Relaxed structures: MoAl5

The amount of Mn in MoAl5 was varied, by putting it in place of one Mo atom in cells of 48 and 24 atoms. In each cell the atoms and the lattice relaxed.

MoAl5 (P6322), relaxed in vdW-DF3-opt2 (Quantum ESPRESSO):
{"group": "P6_322", "cell": {"a": 4.899, "c": 8.846}, "sites": [["Al", "2b", 0, 0, 0.25], ["Al", "2d", "1/3", "2/3", 0.75], ["Al", "6g", 0, 0.3383, 0.5], ["Mo", "2c", "1/3", "2/3", 0.25]]}

MoAl5 (P6322), relaxed in r2SCAN+rVV10 (our DFT code):
{"group": "P6_322", "cell": {"a": 4.866, "c": 8.821}, "sites": [["Al", "2b", 0, 0, 0.25], ["Al", "2d", "1/3", "2/3", 0.75], ["Al", "6g", 0, 0.337, 0.5], ["Mo", "2c", "1/3", "2/3", 0.25]]}

Mn substituting for Mo in MoAl5 (P6322), 12.5% Mn, relaxed in r2SCAN (our DFT code):
{"group": "P312", "cell": {"a": 9.718, "c": 8.806}, "sites": [["Al", "1a", 0, 0, 0], ["Al", "1b", 0, 0, 0.5], ["Al", "1d", "1/3", "2/3", 0.5], ["Al", "1e", "2/3", "1/3", 0], ["Al", "3j", 0.1668, 0.3336, 0], ["Al", "3j", 0.5006, 0.0012, 0], ["Al", "3k", 0.3358, 0.1679, 0.5], ["Al", "3k", 0.5014, 0.0028, 0.5], ["Al", "6l", 0.0001, 0.3309, 0.2501], ["Al", "6l", 0.1679, 0.4998, 0.7496], ["Al", "6l", 0.1695, 0.0008, 0.7495], ["Al", "6l", 0.5025, 0.1714, 0.7467], ["Mn", "1f", "2/3", "1/3", 0.5], ["Mo", "1c", "1/3", "2/3", 0], ["Mo", "3j", 0.3334, 0.1667, 0], ["Mo", "3k", 0.167, 0.3341, 0.5]]}

Mn substituting for Mo in MoAl5 (P6322), 12.5% Mn, relaxed in PBEsol (our DFT code):
{"group": "P312", "cell": {"a": 9.729, "c": 8.798}, "sites": [["Al", "1b", 0, 0, 0.5], ["Al", "1c", "1/3", "2/3", 0], ["Al", "1d", "1/3", "2/3", 0.5], ["Al", "1e", "2/3", "1/3", 0], ["Al", "3j", 0.1657, 0.3314, 0], ["Al", "3j", 0.3309, 0.1654, 0], ["Al", "3k", 0.3321, 0.1661, 0.5], ["Al", "3k", 0.5001, 0.0002, 0.5], ["Al", "6l", 0.0027, 0.1643, 0.2466], ["Al", "6l", 0.0029, 0.3362, 0.7502], ["Al", "6l", 0.164, 0.4967, 0.2496], ["Al", "6l", 0.5019, 0.1664, 0.2497], ["Mn", "1a", 0, 0, 0], ["Mo", "1f", "2/3", "1/3", 0.5], ["Mo", "3j", 0.5004, 0.0007, 0], ["Mo", "3k", 0.1667, 0.3333, 0.5]]}

Mn substituting for Mo in MoAl5 (P6322), 12.5% Mn, relaxed in vdW-DF3-opt2 (Quantum ESPRESSO):
{"group": "P312", "cell": {"a": 9.773, "c": 8.82}, "sites": [["Al", "1a", 0, 0, 0], ["Al", "1b", 0, 0, 0.5], ["Al", "1d", "1/3", "2/3", 0.5], ["Al", "1e", "2/3", "1/3", 0], ["Al", "3j", 0.1668, 0.3336, 0], ["Al", "3j", 0.5006, 0.0013, 0], ["Al", "3k", 0.3353, 0.1676, 0.5], ["Al", "3k", 0.5012, 0.0024, 0.5], ["Al", "6l", 0.1687, 0.4997, 0.7498], ["Al", "6l", 0.17, 0.0006, 0.7496], ["Al", "6l", 0.3305, 0.0003, 0.2502], ["Al", "6l", 0.5025, 0.1719, 0.7466], ["Mn", "1f", "2/3", "1/3", 0.5], ["Mo", "1c", "1/3", "2/3", 0], ["Mo", "3j", 0.3333, 0.1667, 0], ["Mo", "3k", 0.1671, 0.3341, 0.5]]}

Mn substituting for Mo in MoAl5 (P6322), 12.5% Mn, relaxed in r2SCAN+rVV10 (our DFT code):
{"group": "P312", "cell": {"a": 9.704, "c": 8.796}, "sites": [["Al", "1a", 0, 0, 0], ["Al", "1b", 0, 0, 0.5], ["Al", "1d", "1/3", "2/3", 0.5], ["Al", "1e", "2/3", "1/3", 0], ["Al", "3j", 0.1668, 0.3335, 0], ["Al", "3j", 0.5006, 0.0012, 0], ["Al", "3k", 0.3358, 0.1679, 0.5], ["Al", "3k", 0.5014, 0.0029, 0.5], ["Al", "6l", 0.0002, 0.331, 0.2501], ["Al", "6l", 0.1678, 0.4998, 0.7496], ["Al", "6l", 0.1695, 0.0008, 0.7495], ["Al", "6l", 0.5025, 0.1713, 0.7467], ["Mn", "1f", "2/3", "1/3", 0.5], ["Mo", "1c", "1/3", "2/3", 0], ["Mo", "3j", 0.3334, 0.1667, 0], ["Mo", "3k", 0.167, 0.334, 0.5]]}

Mn substituting for Mo in MoAl5 (P6322), 12.5% Mn, relaxed in HSE06 (our DFT code):
{"group": "P312", "cell": {"a": 9.732, "c": 8.794}, "sites": [["Al", "1a", 0, 0, 0], ["Al", "1b", 0, 0, 0.5], ["Al", "1d", "1/3", "2/3", 0.5], ["Al", "1e", "2/3", "1/3", 0], ["Al", "3j", 0.1667, 0.3334, 0], ["Al", "3j", 0.5007, 0.0014, 0], ["Al", "3k", 0.3357, 0.1679, 0.5], ["Al", "3k", 0.5013, 0.0026, 0.5], ["Al", "6l", 0.1686, 0.4996, 0.7495], ["Al", "6l", 0.1703, 0.0009, 0.7493], ["Al", "6l", 0.3302, 0.0002, 0.2503], ["Al", "6l", 0.5026, 0.1718, 0.7463], ["Mn", "1f", "2/3", "1/3", 0.5], ["Mo", "1c", "1/3", "2/3", 0], ["Mo", "3j", 0.3334, 0.1667, 0], ["Mo", "3k", 0.1671, 0.3343, 0.5]]}

Mn substituting for Mo in MoAl5 (P6322), 25% Mn, relaxed in r2SCAN (our DFT code):
{"group": "P312", "cell": {"a": 4.848, "c": 17.551}, "sites": [["Al", "1a", 0, 0, 0], ["Al", "1b", 0, 0, 0.5], ["Al", "1e", "2/3", "1/3", 0], ["Al", "1f", "2/3", "1/3", 0.5], ["Al", "2g", 0, 0, 0.2486], ["Al", "2h", "1/3", "2/3", 0.2482], ["Al", "6l", 0.0048, 0.3444, 0.1218], ["Al", "6l", 0.3375, 0.0005, 0.6258], ["Mn", "1c", "1/3", "2/3", 0], ["Mo", "1d", "1/3", "2/3", 0.5], ["Mo", "2i", "2/3", "1/3", 0.2477]]}

Mn substituting for Mo in MoAl5 (P6322), 25% Mn, relaxed in PBEsol (our DFT code):
{"group": "P312", "cell": {"a": 4.854, "c": 17.538}, "sites": [["Al", "1a", 0, 0, 0], ["Al", "1b", 0, 0, 0.5], ["Al", "1e", "2/3", "1/3", 0], ["Al", "1f", "2/3", "1/3", 0.5], ["Al", "2g", 0, 0, 0.2487], ["Al", "2h", "1/3", "2/3", 0.2482], ["Al", "6l", 0.0044, 0.3451, 0.1219], ["Al", "6l", 0.3386, 0.0005, 0.6258], ["Mn", "1c", "1/3", "2/3", 0], ["Mo", "1d", "1/3", "2/3", 0.5], ["Mo", "2i", "2/3", "1/3", 0.2478]]}

Mn substituting for Mo in MoAl5 (P6322), 25% Mn, relaxed in vdW-DF3-opt2 (Quantum ESPRESSO):
{"group": "P312", "cell": {"a": 4.876, "c": 17.578}, "sites": [["Al", "1a", 0, 0, 0], ["Al", "1b", 0, 0, 0.5], ["Al", "1e", "2/3", "1/3", 0], ["Al", "1f", "2/3", "1/3", 0.5], ["Al", "2g", 0, 0, 0.2486], ["Al", "2h", "1/3", "2/3", 0.2482], ["Al", "6l", 0.0044, 0.3455, 0.1218], ["Al", "6l", 0.3388, 0.0005, 0.6259], ["Mn", "1c", "1/3", "2/3", 0], ["Mo", "1d", "1/3", "2/3", 0.5], ["Mo", "2i", "2/3", "1/3", 0.2477]]}

Mn substituting for Mo in MoAl5 (P6322), 25% Mn, relaxed in r2SCAN+rVV10 (our DFT code):
{"group": "P312", "cell": {"a": 4.841, "c": 17.531}, "sites": [["Al", "1a", 0, 0, 0], ["Al", "1b", 0, 0, 0.5], ["Al", "1e", "2/3", "1/3", 0], ["Al", "1f", "2/3", "1/3", 0.5], ["Al", "2g", 0, 0, 0.2486], ["Al", "2h", "1/3", "2/3", 0.2482], ["Al", "6l", 0.0049, 0.3443, 0.1218], ["Al", "6l", 0.3374, 0.0005, 0.6258], ["Mn", "1c", "1/3", "2/3", 0], ["Mo", "1d", "1/3", "2/3", 0.5], ["Mo", "2i", "2/3", "1/3", 0.2477]]}

Mn substituting for Mo in MoAl5 (P6322), 25% Mn, relaxed in HSE06 (our DFT code):
{"group": "P312", "cell": {"a": 4.854, "c": 17.529}, "sites": [["Al", "1a", 0, 0, 0], ["Al", "1b", 0, 0, 0.5], ["Al", "1e", "2/3", "1/3", 0], ["Al", "1f", "2/3", "1/3", 0.5], ["Al", "2g", 0, 0, 0.2486], ["Al", "2h", "1/3", "2/3", 0.2483], ["Al", "6l", 0.0045, 0.3462, 0.1215], ["Al", "6l", 0.3389, 0.0005, 0.6258], ["Mn", "1c", "1/3", "2/3", 0], ["Mo", "1d", "1/3", "2/3", 0.5], ["Mo", "2i", "2/3", "1/3", 0.2476]]}
